Relaxed structures: YAgSSe

In YAgSSe, one S atom in 8 was replaced by P or Br. All runs used one cell of 32 atoms, in which the atoms and the lattice relaxed.

YAgSSe (R-3m), relaxed in PBEsol:
{"group": "R-3m", "cell": {"a": 4.353, "c": 32.683}, "sites": [["Ag", "6c", 0, 0, 0.1915], ["S", "6c", 0, 0, 0.3032], ["Se", "6c", 0, 0, 0.1091], ["Y", "6c", 0, 0, 0.3888]]}

YAgSSe (R-3m), relaxed in r2SCAN+D3(BJ)-ATM:
{"group": "R-3m", "cell": {"a": 4.381, "c": 33.241}, "sites": [["Ag", "6c", 0, 0, 0.1904], ["S", "6c", 0, 0, 0.303], ["Se", "6c", 0, 0, 0.1087], ["Y", "6c", 0, 0, 0.3883]]}

P substituting for S in YAgSSe (R-3m), 1 in 8, spin-polarized, relaxed in r2SCAN:
{"group": "R3m", "cell": {"a": 8.797, "c": 33.796}, "sites": [["Ag", "3a", 0, 0, 0.2874], ["Ag", "3a", 0, 0, 0.6902], ["Ag", "9b", 0.0022, 0.5011, 0.312], ["Ag", "9b", 0.175, 0.3501, 0.0233], ["P", "3a", 0, 0, 0.2061], ["S", "3a", 0, 0, 0.8027], ["S", "9b", 0.0163, 0.5082, 0.8039], ["S", "9b", 0.1667, 0.3335, 0.5299], ["Se", "3a", 0, 0, 0.3935], ["Se", "3a", 0, 0, 0.6094], ["Se", "9b", 0.004, 0.502, 0.3916], ["Se", "9b", 0.0146, 0.5073, 0.6108], ["Y", "3a", 0, 0, 0.1023], ["Y", "3a", 0, 0, 0.887], ["Y", "9b", 0.0039, 0.5019, 0.1136], ["Y", "9b", 0.1713, 0.3426, 0.222]]}

P substituting for S in YAgSSe (R-3m), 1 in 8, spin-polarized, relaxed in PBEsol:
{"group": "R3m", "cell": {"a": 8.716, "c": 32.935}, "sites": [["Ag", "3a", 0, 0, 0.2844], ["Ag", "3a", 0, 0, 0.6918], ["Ag", "9b", 0.0039, 0.5019, 0.3105], ["Ag", "9b", 0.1703, 0.3405, 0.0257], ["P", "3a", 0, 0, 0.2045], ["S", "3a", 0, 0, 0.8025], ["S", "9b", 0.0136, 0.5068, 0.8041], ["S", "9b", 0.1668, 0.3336, 0.5297], ["Se", "3a", 0, 0, 0.3913], ["Se", "3a", 0, 0, 0.61], ["Se", "9b", 0.0038, 0.5019, 0.3916], ["Se", "9b", 0.0143, 0.5071, 0.6115], ["Y", "3a", 0, 0, 0.1041], ["Y", "3a", 0, 0, 0.8874], ["Y", "9b", 0.0044, 0.5022, 0.1125], ["Y", "9b", 0.1711, 0.3422, 0.2225]]}

P substituting for S in YAgSSe (R-3m), 1 in 8, spin-polarized, relaxed in r2SCAN+D3(BJ)-ATM:
{"group": "R3m", "cell": {"a": 8.759, "c": 33.585}, "sites": [["Ag", "3a", 0, 0, 0.3094], ["Ag", "3a", 0, 0, 0.7112], ["Ag", "9b", 0.016, 0.508, 0.3099], ["Ag", "9b", 0.1677, 0.3354, 0.0217], ["P", "3a", 0, 0, 0.7945], ["S", "3a", 0, 0, 0.1973], ["S", "9b", 0.1667, 0.3334, 0.1368], ["S", "9b", 0.1746, 0.3491, 0.5293], ["Se", "3a", 0, 0, 0.3904], ["Se", "3a", 0, 0, 0.6068], ["Se", "9b", 0.1686, 0.3371, 0.9418], ["Se", "9b", 0.1736, 0.3473, 0.7227], ["Y", "3a", 0, 0, 0.113], ["Y", "3a", 0, 0, 0.8973], ["Y", "9b", 0.0088, 0.5044, 0.111], ["Y", "9b", 0.1686, 0.3372, 0.2201]]}

Br substituting for S in YAgSSe (R-3m), 1 in 8, relaxed in r2SCAN:
{"group": "R3m", "cell": {"a": 8.795, "c": 33.861}, "sites": [["Ag", "3a", 0, 0, 0.3113], ["Ag", "3a", 0, 0, 0.6889], ["Ag", "9b", 0.0052, 0.5026, 0.3095], ["Ag", "9b", 0.0183, 0.5091, 0.6897], ["Br", "3a", 0, 0, 0.8014], ["S", "3a", 0, 0, 0.1968], ["S", "9b", 0.1672, 0.3343, 0.137], ["S", "9b", 0.1722, 0.3445, 0.5299], ["Se", "3a", 0, 0, 0.3913], ["Se", "3a", 0, 0, 0.6066], ["Se", "9b", 0.0021, 0.5011, 0.3924], ["Se", "9b", 0.1692, 0.3384, 0.9429], ["Y", "3a", 0, 0, 0.112], ["Y", "3a", 0, 0, 0.898], ["Y", "9b", 0.0196, 0.5098, 0.1092], ["Y", "9b", 0.1684, 0.3368, 0.2207]]}

Br substituting for S in YAgSSe (R-3m), 1 in 8, relaxed in PBEsol:
{"group": "R3m", "cell": {"a": 8.729, "c": 32.825}, "sites": [["Ag", "3a", 0, 0, 0.3076], ["Ag", "3a", 0, 0, 0.6899], ["Ag", "9b", 0.0015, 0.5007, 0.3082], ["Ag", "9b", 0.0117, 0.5059, 0.6922], ["Br", "3a", 0, 0, 0.8022], ["S", "3a", 0, 0, 0.1968], ["S", "9b", 0.0006, 0.5003, 0.8037], ["S", "9b", 0.1708, 0.3417, 0.5296], ["Se", "3a", 0, 0, 0.3897], ["Se", "3a", 0, 0, 0.6078], ["Se", "9b", 0.0039, 0.502, 0.3915], ["Se", "9b", 0.1682, 0.3364, 0.9436], ["Y", "3a", 0, 0, 0.1107], ["Y", "3a", 0, 0, 0.897], ["Y", "9b", 0.0201, 0.5101, 0.1089], ["Y", "9b", 0.168, 0.3361, 0.2217]]}

Br substituting for S in YAgSSe (R-3m), 1 in 8, relaxed in r2SCAN+D3(BJ)-ATM:
{"group": "R3m", "cell": {"a": 8.758, "c": 33.669}, "sites": [["Ag", "3a", 0, 0, 0.3108], ["Ag", "3a", 0, 0, 0.689], ["Ag", "9b", 0.0046, 0.5023, 0.3094], ["Ag", "9b", 0.0172, 0.5086, 0.69], ["Br", "3a", 0, 0, 0.8016], ["S", "3a", 0, 0, 0.1967], ["S", "9b", 0.1671, 0.3342, 0.137], ["S", "9b", 0.1721, 0.3443, 0.5298], ["Se", "3a", 0, 0, 0.391], ["Se", "3a", 0, 0, 0.6067], ["Se", "9b", 0.0024, 0.5012, 0.3924], ["Se", "9b", 0.1692, 0.3385, 0.9429], ["Y", "3a", 0, 0, 0.1118], ["Y", "3a", 0, 0, 0.8979], ["Y", "9b", 0.0193, 0.5097, 0.1091], ["Y", "9b", 0.1683, 0.3366, 0.2209]]}
